Monoclinic Be4S3O from first principles

This crystal was modelled from BeO (P63mc) by replacing 75% of the O by S in an ordered pattern.

VASP relaxed the cell in PBEsol, with PBE PAW potentials (Be, O, S), a 520 eV cutoff, Gaussian smearing of 0.02 eV. That geometry also served for the hybrid HSE06 (VASP).

Computing times, on virtual CPUs of a shared Intel Xeon server
Method | k-points | One run
PBEsol (VASP) | 10×10×10 | 4 min on 1 CPU
HSE06 (VASP) | 5×5×5 | 4.2 min on 16 CPUs
One run is the wall time to compute the 8-atom cell from scratch, at fixed geometry with those k-points, plus any analysis of its bands, orbitals and charges, which differs between methods.

A machine-learned potential finds that this structure, once disturbed, distorts and gains at least 44 meV per atom.

Property | PBEsol | HSE06
Band gap (eV) | 2.31 | 3.48
Volume per atom (Å³) | 12.22 | n/a
Harmonic-mean electron mass (m_e) | 0.712 | n/a
Harmonic-mean hole mass (m_e) | 0.57 | n/a
Mean electronic permittivity | 5.22 | n/a

In PBEsol the gap is direct in this ordered cell; the valence edge is mainly S p; the conduction edge is mainly Be s, Be p and O s.

At 0 K, PBEsol finds it unstable, with imaginary vibration at the zone centre (down to 187i cm⁻¹).

The crystal is monoclinic (Cm). Its primitive cell in extended XYZ format, in Å:
8
Lattice="-3.2725 0 0 0 5.6135 0.0026 1.6362 -2.8092 -5.3215" pbc="T T T"
Be -1.636 -0.899 -5.03
Be -1.636 4.675 -0.002
Be 0 3.918 -2.847
Be -1.636 0.672 -2.71
O -1.636 -0.897 -3.34
S 0 1.804 -3.302
S 0 3.763 -0.756
S -1.636 0.988 -0.563